Relaxed structures: Ga2NP

One point defect at a time was put into Ga2NP: N vacancy (site 1 of 3); N-on-P antisite (site 2 of 3). The perfect cell has 36 atoms. Its lattice was held, and the atoms relaxed.

A neutral N-on-P antisite (site 2 of 3) in Ga2NP (P3m1), 36-atom cell, relaxed in PBEsol (VASP):
{"group": "P31m", "cell": {"a": 6.086, "c": 17.345}, "sites": [["Ga", "1a", 0, 0, 0.0113], ["Ga", "1a", 0, 0, 0.37], ["Ga", "1a", 0, 0, 0.655], ["Ga", "2b", "1/3", "2/3", 0.3636], ["Ga", "2b", "1/3", "2/3", 0.6573], ["Ga", "2b", "1/3", "2/3", 0.9893], ["Ga", "3c", 0, 0.2957, 0.1712], ["Ga", "3c", 0, 0.3287, 0.8017], ["Ga", "3c", 0, 0.3357, 0.5116], ["N", "1a", 0, 0, 0.1273], ["N", "1a", 0, 0, 0.4825], ["N", "1a", 0, 0, 0.7678], ["N", "2b", "1/3", "2/3", 0.4779], ["N", "2b", "1/3", "2/3", 0.7708], ["N", "3c", 0, 0.3353, 0.6248], ["P", "2b", "1/3", "2/3", 0.1239], ["P", "3c", 0, 0.3183, 0.9399], ["P", "3c", 0, 0.3265, 0.3076]]}
